Relaxed structures: Al5C3N

In Al5C3N, every Al atom was replaced by Sc, Ga or In. Each began in the structure of Al5C3N, and the atoms and the lattice relaxed within its symmetry.

Al5C3N (P63mc), relaxed in r2SCAN:
{"group": "P6_3mc", "cell": {"a": 3.289, "c": 21.683}, "sites": [["Al", "2a", 0, 0, 0.1858], ["Al", "2a", 0, 0, 0.4976], ["Al", "2b", "1/3", "2/3", 0.0821], ["Al", "2b", "1/3", "2/3", 0.3004], ["Al", "2b", "1/3", "2/3", 0.8922], ["C", "2a", 0, 0, 0.0961], ["C", "2a", 0, 0, 0.343], ["C", "2b", "1/3", "2/3", 0.9792], ["N", "2b", "1/3", "2/3", 0.2155]]}

Sc5C3N (P63mc), relaxed in r2SCAN:
{"group": "P6_3mc", "cell": {"a": 3.74, "c": 23.128}, "sites": [["C", "2a", 0, 0, 0.0987], ["C", "2a", 0, 0, 0.3381], ["C", "2b", "1/3", "2/3", 0.9801], ["N", "2b", "1/3", "2/3", 0.2068], ["Sc", "2a", 0, 0, 0.1902], ["Sc", "2a", 0, 0, 0.4982], ["Sc", "2b", "1/3", "2/3", 0.0938], ["Sc", "2b", "1/3", "2/3", 0.2957], ["Sc", "2b", "1/3", "2/3", 0.8904]]}

Ga5C3N (P63mc), relaxed in r2SCAN:
{"group": "P6_3mc", "cell": {"a": 3.334, "c": 22.772}, "sites": [["C", "2a", 0, 0, 0.0987], ["C", "2a", 0, 0, 0.3421], ["C", "2b", "1/3", "2/3", 0.9758], ["Ga", "2a", 0, 0, 0.1874], ["Ga", "2a", 0, 0, 0.4934], ["Ga", "2b", "1/3", "2/3", 0.0865], ["Ga", "2b", "1/3", "2/3", 0.3007], ["Ga", "2b", "1/3", "2/3", 0.8904], ["N", "2b", "1/3", "2/3", 0.2168]]}

Ga5C3N (P63mc), held on the lattice of Al5C3N, relaxed in r2SCAN:
{"group": "P6_3mc", "cell": {"a": 3.289, "c": 21.683}, "sites": [["C", "2a", 0, 0, 0.0974], ["C", "2a", 0, 0, 0.3423], ["C", "2b", "1/3", "2/3", 0.9774], ["Ga", "2a", 0, 0, 0.1873], ["Ga", "2a", 0, 0, 0.4952], ["Ga", "2b", "1/3", "2/3", 0.0849], ["Ga", "2b", "1/3", "2/3", 0.3013], ["Ga", "2b", "1/3", "2/3", 0.8906], ["N", "2b", "1/3", "2/3", 0.2156]]}
